Magnetic moments of Ba2SrMn2O7 (I4/mmm)

The starting structure is that of Sr3V2O7 (I4/mmm), with V replaced by Mn, and the Sr on one of its sites replaced by Ba.

Method
VASP relaxed the atoms and the lattice in PBE+U, with PBE PAW potentials (O, Mn_pv, Sr_sv, Ba_sv_GW), a 520 eV cutoff, Gaussian smearing of 0.05 eV, U = 3.9 eV on Mn d and 6×6×6 k-points along the computed cell's own vectors. r2SCAN was run once at that geometry, with no U, from the same starting spins. The spins are collinear and spin–orbit coupling is left out, so no moment has an orbital part. An atom's moment is the part within a sphere round it, so the atoms' moments needn't add up to the cell's. In a test, such moments on V to Ni lay typically 0.2 to 0.4 μB from measured ordered moments. In a test, a search of spin orders like the one below ended with antiparallel spins for three in four known antiferromagnets, and with parallel ones for seven in eight ferromagnets.

Computing times, on virtual CPUs of a shared Intel Xeon server
Method | k-points | Work | Runs | Total CPU time
PBE+U (VASP) | 6×6×6 | 1 cell of 12 atoms, relaxed | 7 | 5.7 h
r2SCAN (VASP) | 6×6×6 | 1 cell of 12 atoms, fixed geometry | 1 | 30 min
A total includes any relaxation, mostly from another method's geometry, and further runs for band edges, spin states, other properties or references, whose cells and meshes can differ.

In a metal, r2SCAN tends to overstate moments. The PBE+U formation energy is against the pure elements, each relaxed by the same method but with no U on Mn. It includes the fitted corrections of Wang et al. (2021) that the Materials Project uses: −0.687 eV for each O and −1.668 eV for each Mn. In a test on known compounds, such values lay typically 0.05 eV per atom from measured enthalpies, and over 0.18 in one case of ten. It doesn't show whether the crystal is stable against other compounds.

Structure
The crystal is tetragonal (I4/mmm). Its 12-atom cell in POSCAR format:
Ba2SrMn2O7
1.0
0 -3.9737 0
-3.9737 0 0
1.9868 -1.9868 -10.4902
O Mn Sr Ba
7 2 1 2
Direct
0.4095 0.0905 0.1809
0.9095 0.5905 0.1809
0.5905 0.9095 0.8191
0.0905 0.4095 0.8191
0.8148 0.1852 0.3704
0 0 0
0.1852 0.8148 0.6296
0.9068 0.0932 0.1864
0.0932 0.9068 0.8136
0.5 0.5 0
0.6812 0.3188 0.6376
0.3188 0.6812 0.3624

Spin moments in μB, in the same order of atoms:
PBE+U: −0.02 −0.02 −0.02 −0.02 −0.03 0.11 −0.03 3.34 3.34 0.00 0.00 0.00
r2SCAN: 0.02 0.02 0.02 0.02 0.00 0.09 0.00 2.87 2.87 0.00 0.00 0.00

Results
Net spin moment of the 12-atom cell: PBE+U gives 6.87 μB, r2SCAN gives 6.11 μB
Formation energy: PBE+U gives −2.553 eV/atom
Volume: PBE+U gives 13.80 Å³ per atom

In PBE+U the state given has parallel spins, and no gap or one of under 0.1 eV. Its spins started with sizes of 5 μB on Mn. The crystal was first relaxed from a start with parallel spins, and two other patterns of signs were then tried at that geometry. The first state is the one given. The nearest other had antiparallel spins that cancel, and lay within 1 meV per atom of Mn of it, above or below. So small a difference leaves the true order open. The relaxation kept the symmetry of the atoms and their starting spins. Any distortions of under 0.02 Å were then averaged out. r2SCAN reached another spin state than PBE+U did.